Relaxed structures: HfTiSi4

In HfTiSi4, one Hf atom in 6 was replaced by Sc, Y or Nb. All runs used one cell of 36 atoms, in which the atoms and the lattice relaxed.

HfTiSi4 (P-1), relaxed in PBE:
{"group": "P-1", "cell": {"a": 3.62, "b": 7.24, "c": 7.287, "alpha": 89.92, "beta": 75.62, "gamma": 89.98}, "sites": [["Hf", "2i", 0.1037, 0.1262, 0.7926], ["Si", "2i", 0.248, 0.8712, 0.5042], ["Si", "2i", 0.2525, 0.3781, 0.4949], ["Si", "2i", 0.4418, 0.6172, 0.1165], ["Si", "2i", 0.4439, 0.1328, 0.1121], ["Ti", "2i", 0.1055, 0.6235, 0.7889]]}

Sc substituting for Hf in HfTiSi4 (P-1), 1 in 6, relaxed in PBE:
36
Lattice="0.0048 -3.6217 -7.2314 -7.0749 5.4315 0.0051 7.075 5.4316 -0.0041" pbc="T T T"
Si -0.792 -1.817 -6.272
Si -3.505 -0.001 -6.3
Hf 1.475 0.003 -6.32
Hf -5.605 1.81 -6.313
Si -0.78 1.812 -6.27
Si 3.582 1.81 -6.303
Si -3.505 3.621 -6.298
Hf 1.478 3.617 -6.324
Si -0.791 5.435 -6.27
Ti -1.49 0 -4.511
Si -3.502 1.809 -4.5
Si 0.824 1.815 -4.458
Si -6.261 3.621 -4.457
Ti -1.487 3.62 -4.509
Si 3.575 3.621 -4.499
Si -3.502 5.432 -4.49
Si 0.829 5.425 -4.467
Ti -1.49 7.242 -4.508
Si -0.831 1.803 -2.766
Si 6.243 3.631 -2.769
Si -0.813 5.429 -2.769
Ti 1.494 0 -2.726
Si 3.502 1.811 -2.733
Si -3.574 3.619 -2.73
Ti 1.5 3.624 -2.719
Si 3.516 5.431 -2.73
Ti 1.498 7.237 -2.722
Si 0.772 1.809 -0.961
Si 0.796 5.431 -0.961
Si 0.773 9.054 -0.962
Hf -1.468 3.623 -0.91
Si 3.52 3.631 -0.933
Si -3.571 5.432 -0.929
Sc 5.627 5.431 -0.913
Hf -1.468 7.24 -0.913
Si 3.52 7.232 -0.935

Y substituting for Hf in HfTiSi4 (P-1), 1 in 6, relaxed in PBE:
36
Lattice="0.0063 -3.6377 -7.2473 -7.1359 5.4565 0.006 7.1361 5.4567 -0.006" pbc="T T T"
Si -3.541 -0.002 -6.307
Hf 1.485 0.011 -6.328
Hf -5.645 1.815 -6.328
Si -0.784 1.823 -6.278
Si 3.568 1.818 -6.287
Si -3.543 3.64 -6.314
Hf 1.488 3.631 -6.333
Si -0.763 5.416 -6.261
Si -0.756 -1.783 -6.248
Ti -1.512 0.012 -4.506
Si -3.537 1.82 -4.513
Si 0.848 1.828 -4.475
Si -6.255 3.639 -4.468
Ti -1.517 3.639 -4.521
Si 3.607 3.639 -4.51
Si 0.847 5.446 -4.472
Si -3.537 5.454 -4.499
Ti -1.514 7.263 -4.532
Si -0.796 1.863 -2.794
Si 6.351 3.598 -2.813
Si -0.817 5.452 -2.779
Si 3.498 5.458 -2.758
Ti 1.517 0.003 -2.732
Si 3.528 1.817 -2.745
Si -3.609 3.637 -2.736
Ti 1.505 3.643 -2.73
Ti 1.504 7.266 -2.737
Si 0.805 1.845 -0.961
Si 0.786 5.457 -0.962
Si 0.806 9.068 -0.966
Hf -1.492 3.644 -0.906
Si 3.508 3.619 -0.941
Si -3.605 5.457 -0.93
Y 5.676 5.456 -0.919
Hf -1.492 7.269 -0.919
Si 3.509 7.294 -0.942

Nb substituting for Hf in HfTiSi4 (P-1), 1 in 6, relaxed in PBE:
36
Lattice="0.0041 -3.6135 -7.2385 -7.0165 5.4177 0.0052 7.0165 5.4177 -0.0026" pbc="T T T"
Si -0.8 -1.834 -6.298
Si -3.47 -0.002 -6.305
Hf 1.458 -0.005 -6.327
Hf -5.557 1.806 -6.322
Si -0.791 1.803 -6.279
Si 3.555 1.805 -6.316
Si -3.469 3.611 -6.302
Hf 1.456 3.612 -6.325
Si -0.798 5.444 -6.29
Ti -1.468 -0.006 -4.519
Si -3.463 1.804 -4.493
Si 0.81 1.801 -4.466
Si -6.219 3.611 -4.462
Ti -1.466 3.61 -4.509
Si 3.547 3.611 -4.502
Si -3.463 5.417 -4.503
Si 0.812 5.421 -4.468
Ti -1.468 7.229 -4.505
Si -0.833 1.775 -2.753
Si 6.181 3.64 -2.751
Si -0.824 5.418 -2.765
Ti 1.48 -0.002 -2.722
Si 3.479 1.807 -2.738
Si -3.538 3.61 -2.733
Ti 1.485 3.611 -2.723
Si 3.484 5.416 -2.733
Ti 1.486 7.225 -2.721
Si 0.797 1.792 -0.964
Si 0.794 5.417 -0.961
Si 0.796 9.043 -0.959
Hf -1.444 3.603 -0.916
Si 3.486 3.615 -0.932
Si -3.526 5.417 -0.93
Nb 5.525 5.417 -0.916
Hf -1.444 7.232 -0.907
Si 3.485 7.219 -0.933
